Relaxed structures: MnO2

In MnO2, every Mn atom was replaced by V or Cr. Each began in the structure of MnO2, and the atoms and the lattice relaxed within its symmetry.

MnO2 (started in Pnnm), spin-polarized, relaxed in r2SCAN:
{"group": "P4_2/mnm", "cell": {"a": 4.383, "c": 2.861}, "sites": [["Mn", "2a", 0, 0, 0], ["O", "4f", 0.1952, 0.8048, 0.5]]}

VO2 (Pnnm), held on the lattice of MnO2, spin-polarized, relaxed in r2SCAN:
{"group": "Pnnm", "cell": {"a": 4.355, "b": 4.411, "c": 2.86}, "sites": [["O", "4g", 0.2101, 0.8093, 0.5], ["V", "2a", 0, 0, 0]]}
